Computed properties of La2Au2SbP (P3m1)

La2Au2SbP was built from La2Pt2SbP (P3m1) by replacing Pt by Au.

How was it computed?
r2SCAN: meta-GGA DFT (our DFT code), gave the structure
HSE06: hybrid DFT (our DFT code), at the r2SCAN geometry
PBEsol: plane-wave DFT (our DFT code), relaxed for itself
PET-OMat-S: machine-learned potential, relaxed for itself

Computing times, on virtual CPUs of a shared AMD EPYC server
Method | k-points | One run
r2SCAN (our DFT code) | 9×9×4 | 69 s on 1 CPU
PBEsol (our DFT code) | 9×9×4 | 44 s on 1 CPU
TM (VASP) | 9×9×4 | not given
revTPSS (VASP) | 9×9×4 | not given
HSE06 (our DFT code) | 7×7×3 | 1.7 min on 2 CPUs
HISS (our DFT code) | 7×7×3 | 1.7 min on 2 CPUs
PET-OMat-S | n/a | under 1 s on 1 CPU
One run is the wall time to compute the 6-atom cell from scratch, at fixed geometry with those k-points, plus any analysis of its bands, orbitals and charges, which differs between methods.

The formation energy's elemental references include orthorhombic P. HSE06 tends to make a metal's bands too wide and its moments too large, so a GGA is often nearer to measurement. The density of states is a broadened average over interpolated bands, and can be 20% or more from the value at the Fermi level itself.

Where are the atoms?
The crystal is trigonal, P3m1 (No. 156), with a = 4.429 Å, c = 8.815 Å. Its sites are P 1c (2/3, 1/3, 0.219); Sb 1b (1/3, 2/3, 0.776); La 1a (0, 0, 0.001), 1a (0, 0, 0.479); Au 1b (1/3, 2/3, 0.237), 1c (2/3, 1/3, 0.672).

What does the calculation predict?
Formation energy (eV/atom): r2SCAN gives −1.067, PBEsol gives −0.958, PET-OMat-S gives −0.948
Volume per atom (Å³): r2SCAN gives 24.96, PBEsol gives 23.96, PET-OMat-S gives 25.14
Bulk modulus (GPa): PBEsol gives 88, PET-OMat-S gives 75
Density of states at E_F (states/eV per atom): r2SCAN gives 0.34, HSE06 gives 0.26, PBEsol gives 0.46
Shear modulus (GPa): PBEsol gives 40, PET-OMat-S gives 35
Debye temperature from elasticity (K): PBEsol gives 236, PET-OMat-S gives 223
Highest phonon at Γ (cm⁻¹): PBEsol gives 217, PET-OMat-S gives 194

It has no band gap in r2SCAN. It has none in HSE06 or HISS either.

What is known of its stability?
At 0 K, PBEsol finds no imaginary vibration in a supercell of 192 atoms.